Relaxed structures: GeSb2Te4

In a sheet of GeSb2Te4, one Ge atom in 4 was replaced by Ga or In. All runs used one cell of 28 atoms, in which the atoms and the in-plane lattice relaxed.

Ga substituting for Ge in a sheet of GeSb2Te4, 1 in 4, spin-polarized, relaxed in PBEsol (VASP):
28
Lattice="8.4317 0 0 -4.2159 7.3021 0 0 0 23.956" pbc="T T F"
Te 0 0 6.605
Te 4.216 0.005 6.626
Te 2.112 3.648 6.626
Te 6.319 3.648 6.626
Sb 2.105 1.215 8.321
Sb 6.327 1.215 8.321
Sb 0 4.868 8.328
Sb 4.216 4.872 8.321
Te 0 2.428 10.325
Te 4.216 2.434 10.302
Te -2.113 6.088 10.325
Te 2.113 6.088 10.325
Ga 0 0 11.978
Ge 4.216 0 11.978
Ge -2.108 3.651 11.978
Ge 2.108 3.651 11.978
Te 2.103 1.214 13.631
Te 6.329 1.214 13.631
Te 4.216 4.874 13.631
Te 0 4.868 13.654
Sb 0 2.43 15.635
Sb 4.216 2.434 15.628
Sb -2.111 6.087 15.635
Sb 2.111 6.087 15.635
Te -2.103 3.654 17.33
Te 2.103 3.654 17.33
Te 0 7.297 17.33
Te 0 0 17.351

In substituting for Ge in a sheet of GeSb2Te4, 1 in 4, relaxed in PBEsol (VASP):
28
Lattice="8.4705 0 0 -4.2353 7.3357 0 0 0 23.956" pbc="T T F"
Te 0 0 6.612
Te 4.235 0.036 6.594
Te 2.149 3.65 6.594
Te 6.322 3.65 6.594
Sb 0 4.89 8.237
Sb 2.122 1.225 8.305
Sb 6.349 1.225 8.305
Sb 4.235 4.886 8.305
Te 4.235 2.445 10.302
Te 0 2.506 10.271
Te -2.065 6.083 10.271
Te 2.065 6.083 10.271
In 0 0 11.978
Ge 4.235 0 11.978
Ge -2.118 3.668 11.978
Ge 2.118 3.668 11.978
Te 2.17 1.253 13.685
Te 6.3 1.253 13.685
Te 4.235 4.83 13.685
Te 0 4.89 13.654
Sb 0 2.45 15.651
Sb 4.235 2.445 15.719
Sb -2.114 6.111 15.651
Sb 2.114 6.111 15.651
Te 0 0 17.344
Te -2.086 3.686 17.362
Te 2.086 3.686 17.362
Te 0 7.3 17.362
